Relaxed structures: ZrNbCN

The amount of Hf in ZrNbCN was varied, by putting it in place of one Nb atom (next to 1 C and 5 N) in cells of 32 and 16 atoms. In each cell the atoms and the lattice relaxed.

ZrNbCN (P4mm), relaxed in r2SCAN:
{"group": "P4mm", "cell": {"a": 3.215, "c": 18.2}, "sites": [["C", "1a", 0, 0, 0.2503], ["C", "1a", 0, 0, 0.7507], ["C", "1a", 0, 0, 0.9963], ["C", "1b", 0.5, 0.5, 0.6247], ["N", "1a", 0, 0, 0.5028], ["N", "1b", 0.5, 0.5, 0.1212], ["N", "1b", 0.5, 0.5, 0.379], ["N", "1b", 0.5, 0.5, 0.8748], ["Nb", "1a", 0, 0, 0.6252], ["Nb", "1a", 0, 0, 0.8753], ["Nb", "1b", 0.5, 0.5, 0.5062], ["Nb", "1b", 0.5, 0.5, 0.9945], ["Zr", "1a", 0, 0, 0.1211], ["Zr", "1a", 0, 0, 0.3778], ["Zr", "1b", 0.5, 0.5, 0.2502], ["Zr", "1b", 0.5, 0.5, 0.75]]}

ZrNbCN (P4mm), relaxed in PBEsol:
{"group": "P4mm", "cell": {"a": 3.192, "c": 18.039}, "sites": [["C", "1a", 0, 0, 0.2504], ["C", "1a", 0, 0, 0.7502], ["C", "1a", 0, 0, 0.9963], ["C", "1b", 0.5, 0.5, 0.6246], ["N", "1a", 0, 0, 0.5031], ["N", "1b", 0.5, 0.5, 0.1212], ["N", "1b", 0.5, 0.5, 0.3786], ["N", "1b", 0.5, 0.5, 0.8751], ["Nb", "1a", 0, 0, 0.6253], ["Nb", "1a", 0, 0, 0.8749], ["Nb", "1b", 0.5, 0.5, 0.5049], ["Nb", "1b", 0.5, 0.5, 0.9953], ["Zr", "1a", 0, 0, 0.1214], ["Zr", "1a", 0, 0, 0.3781], ["Zr", "1b", 0.5, 0.5, 0.2501], ["Zr", "1b", 0.5, 0.5, 0.7503]]}

ZrNbCN (P4mm), relaxed in HSE06:
{"group": "P4mm", "cell": {"a": 3.195, "c": 18.105}, "sites": [["C", "1a", 0, 0, 0.2502], ["C", "1a", 0, 0, 0.7509], ["C", "1a", 0, 0, 0.9963], ["C", "1b", 0.5, 0.5, 0.6248], ["N", "1a", 0, 0, 0.5029], ["N", "1b", 0.5, 0.5, 0.1211], ["N", "1b", 0.5, 0.5, 0.3793], ["N", "1b", 0.5, 0.5, 0.8746], ["Nb", "1a", 0, 0, 0.6248], ["Nb", "1a", 0, 0, 0.8754], ["Nb", "1b", 0.5, 0.5, 0.5063], ["Nb", "1b", 0.5, 0.5, 0.9942], ["Zr", "1a", 0, 0, 0.121], ["Zr", "1a", 0, 0, 0.378], ["Zr", "1b", 0.5, 0.5, 0.2503], ["Zr", "1b", 0.5, 0.5, 0.75]]}

Hf substituting for Nb (next to 1 C and 5 N) in ZrNbCN (P4mm), 12.5% Hf, relaxed in r2SCAN:
32
Lattice="-3.216 3.216 0 -3.216 -3.216 0 3.216 0 18.2831" pbc="T T T"
N -1.608 -1.608 2.207
Zr -3.216 0 2.205
Zr 0 0 2.205
N -1.608 1.608 2.205
Zr -1.608 -1.608 4.565
C -3.216 0 4.559
C 0 0 4.559
Zr -1.608 1.608 4.555
N -1.608 -1.608 6.943
Zr -3.216 0 6.873
Zr 0 0 6.873
N -1.608 1.608 6.909
Hf -1.608 -1.608 9.223
N -3.216 0 9.18
N 0 0 9.18
Nb -1.608 1.608 9.29
C -1.608 -1.608 11.43
C -1.608 1.608 11.442
Nb -3.216 0 11.476
Nb 0 0 11.476
Zr -1.608 -1.608 13.732
C -3.216 0 13.736
C 0 0 13.736
Zr -1.608 1.608 13.716
N -1.608 -1.608 16.008
Nb -3.216 0 16.012
Nb 0 0 16.012
N -1.608 1.608 15.99
Nb -1.608 -1.608 18.184
C -3.216 0 18.219
C 0 0 18.219
Nb -1.608 1.608 18.173

Hf substituting for Nb (next to 1 C and 5 N) in ZrNbCN (P4mm), 12.5% Hf, relaxed in PBEsol:
32
Lattice="-3.1933 3.1933 0 -3.1933 -3.1933 0 3.1933 0 18.1191" pbc="T T T"
N -1.597 -1.597 2.186
Zr -3.193 0 2.193
Zr 0 0 2.193
N -1.597 1.597 2.187
Zr -1.597 -1.597 4.523
C -3.193 0 4.521
C 0 0 4.521
Zr -1.597 1.597 4.519
Zr -3.193 0 6.821
Zr 0 0 6.821
N -1.597 1.597 6.841
N -1.597 -1.597 6.866
Hf -1.597 -1.597 9.129
N -3.193 0 9.108
N 0 0 9.108
Nb -1.597 1.597 9.168
C -1.597 -1.597 11.333
C -1.597 1.597 11.332
Nb -3.193 0 11.368
Nb 0 0 11.368
Zr -1.597 -1.597 13.613
C -3.193 0 13.604
C 0 0 13.604
Zr -1.597 1.597 13.602
N -1.597 -1.597 15.868
Nb -3.193 0 15.858
Nb 0 0 15.858
N -1.597 1.597 15.855
Nb -1.597 -1.597 18.036
Nb -1.597 1.597 18.028
C -3.193 0 18.056
C 0 0 18.056

Hf substituting for Nb (next to 1 C and 5 N) in ZrNbCN (P4mm), 12.5% Hf, relaxed in HSE06:
32
Lattice="-3.1974 3.1974 0 -3.1974 -3.1974 0 3.1974 0 18.1944" pbc="T T T"
N -1.599 -1.599 2.194
Zr -3.197 0 2.192
Zr 0 0 2.192
N -1.599 1.599 2.19
Zr -1.599 -1.599 4.544
C -3.197 0 4.534
C 0 0 4.534
Zr -1.599 1.599 4.531
Zr -3.197 0 6.839
Zr 0 0 6.839
N -1.599 -1.599 6.904
N -1.599 1.599 6.88
N -3.197 0 9.138
N 0 0 9.138
Hf -1.599 -1.599 9.177
Nb -1.599 1.599 9.251
C -1.599 -1.599 11.382
Nb -3.197 0 11.419
Nb 0 0 11.419
C -1.599 1.599 11.393
Zr -1.599 1.599 13.649
Zr -1.599 -1.599 13.672
C -3.197 0 13.671
C 0 0 13.671
N -1.599 -1.599 15.929
Nb -3.197 0 15.939
Nb 0 0 15.939
N -1.599 1.599 15.906
Nb -1.599 -1.599 18.092
C -3.197 0 18.132
C 0 0 18.132
Nb -1.599 1.599 18.079

Hf substituting for Nb (next to 1 C and 5 N) in ZrNbCN (P4mm), 25% Hf, relaxed in r2SCAN:
16
Lattice="3.2231 0 0 0 3.2231 0 0 0 18.2863" pbc="T T T"
Zr 0 0 2.215
N 1.612 1.612 2.198
C 0 0 4.548
Zr 1.612 1.612 4.549
Zr 0 0 6.842
N 1.612 1.612 6.924
N 0 0 9.177
Hf 1.612 1.612 9.221
C 1.612 1.612 11.449
Nb 0 0 11.529
C 0 0 13.748
Zr 1.612 1.612 13.751
Nb 0 0 16.002
N 1.612 1.612 16.017
C 0 0 18.216
Nb 1.612 1.612 18.191

Hf substituting for Nb (next to 1 C and 5 N) in ZrNbCN (P4mm), 25% Hf, relaxed in PBEsol:
16
Lattice="3.2003 0 0 0 3.2003 0 0 0 18.1312" pbc="T T T"
Zr 0 0 2.199
N 1.6 1.6 2.18
C 0 0 4.514
Zr 1.6 1.6 4.508
Zr 0 0 6.792
N 1.6 1.6 6.849
N 0 0 9.105
Hf 1.6 1.6 9.131
Nb 0 0 11.418
C 1.6 1.6 11.357
C 0 0 13.624
Zr 1.6 1.6 13.639
Nb 0 0 15.863
N 1.6 1.6 15.886
C 0 0 18.064
Nb 1.6 1.6 18.051

Hf substituting for Nb (next to 1 C and 5 N) in ZrNbCN (P4mm), 25% Hf, relaxed in HSE06:
16
Lattice="3.2057 0 0 0 3.2057 0 0 0 18.2036" pbc="T T T"
Zr 0 0 2.201
N 1.603 1.603 2.183
C 0 0 4.521
Zr 1.603 1.603 4.528
Zr 0 0 6.807
N 1.603 1.603 6.886
N 0 0 9.138
Hf 1.603 1.603 9.18
C 1.603 1.603 11.408
Nb 0 0 11.483
C 0 0 13.692
Zr 1.603 1.603 13.694
Nb 0 0 15.932
N 1.603 1.603 15.942
C 0 0 18.133
Nb 1.603 1.603 18.104
